Relaxed structures: Ni3Si

Superlattices of Ni3Si and Ni3Ge were built with (111) interfaces. Each has n planes of Si and then n of Ge, and n was varied. Each stands free: its atoms and lattice relaxed, so the two kinds of layer share one in-plane lattice. The two pure crystals are given unstrained, in the same structure.

Ni3Si (Pm-3m), relaxed in LAK (VASP):
{"group": "Pm-3m", "cell": {"a": 3.51}, "sites": [["Ni", "3c", 0, 0.5, 0.5], ["Si", "1a", 0, 0, 0]]}

Ni6SiGe (Fm-3m), 1 + 1 superlattice, relaxed in PBEsol (GPAW):
{"group": "Fm-3m", "cell": {"a": 6.995}, "sites": [["Ge", "4a", 0, 0, 0], ["Ni", "24d", 0, 0.25, 0.25], ["Si", "4b", 0, 0, 0.5]]}

Ni6SiGe (Fm-3m), 1 + 1 superlattice, relaxed in LAK (VASP):
{"group": "Fm-3m", "cell": {"a": 7.1}, "sites": [["Ge", "4a", 0, 0, 0], ["Ni", "24d", 0, 0.25, 0.25], ["Si", "4b", 0, 0, 0.5]]}

Ni6SiGe (R-3m), 2 + 2 superlattice, relaxed in PBEsol (GPAW):
{"group": "R-3m", "cell": {"a": 4.947, "c": 24.224}, "sites": [["Ge", "6c", 0, 0, 0.375], ["Ni", "18h", 0.0025, 0.5013, 0.874], ["Ni", "18h", 0.0026, 0.5013, 0.6239], ["Si", "6c", 0, 0, 0.1252]]}

Ni3Ge (Pm-3m), relaxed in LAK (VASP):
{"group": "Pm-3m", "cell": {"a": 3.589}, "sites": [["Ge", "1a", 0, 0, 0], ["Ni", "3c", 0, 0.5, 0.5]]}
